Relaxed structures: GdNiAl

In GdNiAl, a fraction x of the Al atoms was replaced by Ga. Every composition used one cell of 9 atoms with 3 of these sites, and the atoms and the lattice relaxed.

GdNiAl (P-62m), spin-polarized, relaxed in PBEsol (VASP):
{"group": "P-62m", "cell": {"a": 6.896, "c": 3.891}, "sites": [["Al", "3g", 0, 0.7659, 0.5], ["Gd", "3f", 0, 0.4186, 0], ["Ni", "1a", 0, 0, 0], ["Ni", "2d", "1/3", "2/3", 0.5]]}
